Relaxed structures: CdHg5S6

One point defect at a time was put into CdHg5S6: Hg-on-S antisite (next to 2 Hg); Hg vacancy (site 3 of 3). The perfect cell has 24 atoms. Its lattice was held, and the atoms relaxed.

CdHg5S6 (P1), relaxed in LDA (SIESTA):
24
Lattice="2.4328 -3.9472 -6.345 -2.4328 -3.9472 6.345 -9.8692 1.9736 -0.3009" pbc="T T T"
S -3.123 -3.716 -4.906
Hg -4.967 -1.322 -4.407
S -6.723 -3.049 -4.29
Cd 1.216 -3.429 -3.171
S -0.714 -5.024 -2.352
Hg -2.469 -3.296 -2.238
S -4.313 -5.689 -1.751
S -4.313 -1.741 -1.751
Hg -6.189 -3.253 -1.226
S -7.889 -5.02 -1.12
S -7.889 -1.073 -1.12
Hg -9.868 -3.32 -0.299
Hg -9.868 0.627 -0.299
S -1.982 -6.996 0.822
S -1.982 -3.049 0.822
Hg -3.679 -5.228 0.925
Hg -3.679 -1.281 0.925
S -5.556 -3.716 1.439
Hg -7.399 -1.322 1.938
S -9.156 -3.049 2.055
Cd -1.217 -3.429 3.174
S -3.147 -5.024 3.993
Hg -4.902 -3.296 4.107
Hg -8.622 -3.253 5.119

A neutral Hg-on-S antisite (next to 2 Hg) in CdHg5S6 (P1), 24-atom cell, relaxed in r2SCAN+D3(BJ) (our DFT code):
24
Lattice="2.3423 -4.2151 -6.5822 -2.3424 -4.215 6.5821 -9.9708 2.1075 -0.4917" pbc="T T T"
S -3.294 -4.242 -5.042
Hg -5.082 -1.54 -4.886
S -6.956 -3.019 -4.749
Cd 1.128 -3.475 -3.204
S -0.386 -1.24 -2.387
S -0.765 -5.062 -2.317
Hg -2.577 -3.523 -2.171
S -4.373 -1.997 -1.916
Hg -6.246 -3.456 -1.591
S -8.052 -5.033 -1.506
S -8.004 -1.189 -1.269
Hg -0.054 -5.528 0.003
Hg -0.033 -1.35 0.02
S -1.998 -7.304 0.956
S -2.035 -3.064 0.992
Hg -3.75 -5.742 1.092
Hg -3.784 -1.469 1.132
S -5.605 -4.283 1.253
Hg -7.453 -1.548 1.608
S -9.22 -3.125 1.854
Cd -11.05 -1.459 2.761
Hg -4.406 -3.595 4.127
Hg -6.668 -2.387 4.613
Hg -9.017 -3.352 5.217

A neutral Hg-on-S antisite (next to 2 Hg) in CdHg5S6 (P1), 24-atom cell, relaxed in rVV10 (our DFT code):
24
Lattice="2.4223 -4.2748 -6.7017 -2.4223 -4.2743 6.7014 -10.1353 2.1372 -0.4381" pbc="T T T"
S -3.292 -4.258 -5.166
Hg -5.138 -1.516 -4.903
S -7.018 -3.075 -4.774
Cd 1.13 -3.568 -3.265
S -0.773 -5.214 -2.374
S -0.397 -1.305 -2.418
Hg -2.582 -3.593 -2.216
S -4.4 -2.021 -1.935
Hg -6.315 -3.524 -1.572
S -8.158 -5.159 -1.47
Hg -6.746 0.83 -1.353
S -8.079 -1.282 -1.277
Hg -0.031 -5.628 0.007
Hg -0.013 -1.34 0.019
S -2.038 -7.41 0.984
S -2.066 -3.132 1.007
Hg -3.807 -5.791 1.147
Hg -3.838 -1.487 1.13
S -5.698 -4.293 1.33
Hg -7.586 -1.52 1.682
S -9.367 -3.152 1.966
Cd -11.311 -1.513 2.89
Hg -4.681 -3.714 4.288
Hg -6.86 -2.141 4.748

A neutral Hg-on-S antisite (next to 2 Hg) in CdHg5S6 (P1), 24-atom cell, relaxed in r2SCAN+D4 (our DFT code):
24
Lattice="2.3381 -4.2388 -6.5982 -2.3381 -4.2388 6.5982 -9.9856 2.1194 -0.5047" pbc="T T T"
S -3.303 -4.279 -5.06
Hg -5.095 -1.554 -4.922
S -6.973 -3.024 -4.776
Cd 1.117 -3.491 -3.208
S -0.381 -1.237 -2.385
S -0.775 -5.082 -2.316
Hg -2.588 -3.546 -2.169
S -4.384 -2.021 -1.924
Hg -6.261 -3.476 -1.614
S -8.065 -5.051 -1.528
S -8.018 -1.186 -1.292
Hg -0.055 -5.551 0.001
Hg -0.031 -1.352 0.023
S -1.996 -7.333 0.967
S -2.033 -3.07 1.003
Hg -3.756 -5.781 1.1
Hg -3.79 -1.488 1.148
S -5.611 -4.322 1.25
Hg -7.458 -1.559 1.592
S -9.229 -3.131 1.835
Cd -11.058 -1.471 2.756
Hg -4.401 -3.619 4.144
Hg -6.67 -2.422 4.615
Hg -9.027 -3.373 5.206

A neutral Hg vacancy (site 3 of 3) in CdHg5S6 (P1), 24-atom cell, spin-polarized, relaxed in r2SCAN+D3(BJ) (our DFT code):
23
Lattice="2.3423 -4.2151 -6.5822 -2.3424 -4.215 6.5821 -9.9708 2.1075 -0.4917" pbc="T T T"
S -6.937 -3.012 -4.775
Cd 1.029 -3.471 -3.258
S -0.7 -5.268 -2.322
S -0.374 -1.381 -2.31
Hg -2.461 -3.673 -2.192
S -4.804 -5.813 -1.878
S -4.271 -2.16 -1.95
Hg -6.147 -3.674 -1.577
S -7.487 -1.405 -1.567
S -8.045 -5.203 -1.442
Hg -9.936 0.896 -0.476
Hg -0.097 -5.52 0.03
S -2.088 -7.251 0.923
S -2.018 -3.04 0.996
Hg -3.814 -5.633 1.133
Hg -3.773 -1.454 1.06
S -5.615 0.035 1.347
S -5.653 -4.149 1.483
Hg -7.448 -5.683 1.732
Hg -7.435 -1.478 1.678
S -9.256 -3.024 1.814
Cd -1.296 -3.633 3.315
Hg -8.491 -3.582 5.035

A neutral Hg vacancy (site 3 of 3) in CdHg5S6 (P1), 24-atom cell, spin-polarized, relaxed in rVV10 (our DFT code):
23
Lattice="2.4223 -4.2748 -6.7017 -2.4223 -4.2743 6.7014 -10.1353 2.1372 -0.4381" pbc="T T T"
S -3.275 -4.233 -5.25
Hg -5.16 -1.504 -4.886
S -7.022 -3.085 -4.789
Cd 1.06 -3.495 -3.301
S -0.726 -5.325 -2.372
S -0.43 -1.371 -2.366
Hg -2.516 -3.675 -2.248
S -4.769 -5.992 -1.884
S -4.363 -2.134 -1.939
Hg -6.239 -3.714 -1.522
S -7.719 -1.305 -1.491
S -8.168 -5.278 -1.423
Hg -10.093 0.885 -0.433
Hg -0.059 -5.59 0.006
S -2.102 -7.391 0.948
S -2.072 -3.138 1.019
Hg -3.868 -5.731 1.093
Hg -3.825 -1.476 1.094
S -5.75 -4.222 1.492
Hg -7.556 -1.5 1.814
S -9.412 -3.095 1.909
Cd -1.334 -3.688 3.38
Hg -8.656 -3.63 5.15

A neutral Hg vacancy (site 3 of 3) in CdHg5S6 (P1), 24-atom cell, spin-polarized, relaxed in r2SCAN+D4 (our DFT code):
23
Lattice="2.3381 -4.2388 -6.5982 -2.3381 -4.2388 6.5982 -9.9856 2.1194 -0.5047" pbc="T T T"
S -6.953 -3.021 -4.803
Cd 1.026 -3.486 -3.263
S -0.703 -5.281 -2.32
S -0.363 -1.388 -2.309
Hg -2.471 -3.698 -2.187
S -4.28 -2.186 -1.958
S -4.831 -5.854 -1.892
Hg -6.159 -3.696 -1.597
S -7.493 -1.408 -1.593
S -8.063 -5.21 -1.465
Hg -9.947 0.904 -0.487
Hg -0.098 -5.542 0.031
S -2.086 -7.28 0.936
S -2.021 -3.051 1.011
Hg -3.822 -5.672 1.14
Hg -3.78 -1.473 1.073
S -5.618 0.021 1.342
S -5.662 -4.189 1.477
Hg -7.458 -5.722 1.714
Hg -7.441 -1.488 1.663
S -9.264 -3.031 1.8
Cd -1.288 -3.661 3.324
Hg -8.498 -3.608 5.027

A neutral Hg vacancy (site 3 of 3) in CdHg5S6 (P1), 24-atom cell, spin-polarized, relaxed in LDA (SIESTA):
23
Lattice="2.4328 -3.9472 -6.345 -2.4328 -3.9472 6.345 -9.8692 1.9736 -0.3009" pbc="T T T"
S -3.104 -3.677 -4.926
S -6.753 -2.994 -4.304
Cd 1.061 -3.362 -3.12
S -0.712 -5.118 -2.387
S -0.487 -1.348 -2.391
Hg -2.43 -3.323 -2.263
S -4.272 -1.739 -1.771
S -4.554 -5.367 -1.718
Hg -6.11 -3.363 -1.187
S -7.977 -5.103 -1.091
S -7.67 -1.258 -1.105
Hg -9.832 0.715 -0.317
Hg -0.048 -5.259 -0.017
S -2.009 -6.977 0.789
S -1.945 -3.034 0.776
Hg -3.66 -1.254 0.866
Hg -3.71 -5.22 0.977
S -5.559 -3.667 1.479
Hg -7.403 -5.221 1.945
Hg -7.384 -1.297 1.914
S -9.169 -2.999 2.033
Cd -1.335 -3.395 3.178
Hg -8.568 -3.271 5.059
